Crystal record: BaMgAg (I4/mmm)

The starting structure is a calculated one from the Alexandria database (agm005595062).

Method
Structure relaxed by r2SCAN in our DFT code. Relaxed separately: PBEsol (our DFT code).

Computing times, on virtual CPUs of a shared AMD EPYC server
Method | k-points | One run
r2SCAN (our DFT code) | 7×7×7 | 73 s on 1 CPU
PBEsol (our DFT code) | 7×7×7 | 34 s on 1 CPU
rSCAN (VASP) | 7×7×7 | not given
HSE06 (our DFT code) | 6×6×6 | 65 s on 6 CPUs
HSEsol (our DFT code) | 6×6×6 | 88 s on 6 CPUs
One run is the wall time to compute the 6-atom cell from scratch, at fixed geometry with those k-points, plus any analysis of its bands, orbitals and charges, which differs between methods.

The plasma energy is the unscreened one, from the bands' slopes on the Fermi surface, which was sampled on a fine grid of its own, and not on the k-mesh. It is not the plasmon's energy, which is shifted by transitions between bands. Among metals that have been measured, Drude fits to optical data mostly come within 10% of such values for simple and noble metals. They are up to about 40% lower for transition metals and their compounds, and lower still for strongly correlated ones. The mean over directions is a root mean square, and can be far from the value in any one direction: here the values in the basal plane and along c differ by a factor of up to 1.9. The resistivity is only the part that phonons cause in a perfect, ordered crystal, by the Boltzmann equation with harmonic phonons and no thermal expansion. In tests, half of 74 compounds measured 1.1 to 2 times r2SCAN's value, or 1.2 to 2.1 times PBEsol's, in part from their defects. A quarter measured more, carbides often several times as much, and a few about a third less than was computed. The mean over directions is the inverse of the mean conductivity, and is near a polycrystal's value.

Properties
Formation energy (eV/atom): r2SCAN gives −0.178, PBEsol gives −0.188
Volume per atom (Å³): r2SCAN gives 31.91, PBEsol gives 30.16
Resistivity from phonons at 300 K (mean over directions), in μΩ cm: r2SCAN gives 34.0, PBEsol gives 30.8
Drude plasma energy (mean over directions), in eV: r2SCAN gives 3.92, PBEsol gives 3.78

It has no band gap in r2SCAN. It has none in HSE06 or HSEsol either.

Stability
At 0 K, r2SCAN finds no imaginary vibration in a supercell of 162 atoms.

Structure
data_BaMgAg
_symmetry_space_group_name_H-M 'I4/mmm'
_symmetry_Int_Tables_number 139
_cell_length_a 4.739
_cell_length_b 4.739
_cell_length_c 17.052
_cell_angle_alpha 90
_cell_angle_beta 90
_cell_angle_gamma 90
loop_
_atom_site_label
_atom_site_fract_x
_atom_site_fract_y
_atom_site_fract_z
Mg1 0 0.5 0
Ag1 0 0 0.4021
Ba1 0 0 0.1678